Relaxed structures: LuIn2Ga

In LuIn2Ga, every Ga atom was replaced by Al, Si or Ge. Each began in the structure of LuIn2Ga, and the atoms and the lattice relaxed within its symmetry.

LuIn2Al (P4/mmm), held on the lattice of LuIn2Ga, relaxed in PBEsol (VASP):
{"group": "P4/mmm", "cell": {"a": 4.369, "c": 4.487}, "sites": [["Al", "1c", 0.5, 0.5, 0], ["In", "2e", 0, 0.5, 0.5], ["Lu", "1a", 0, 0, 0]]}
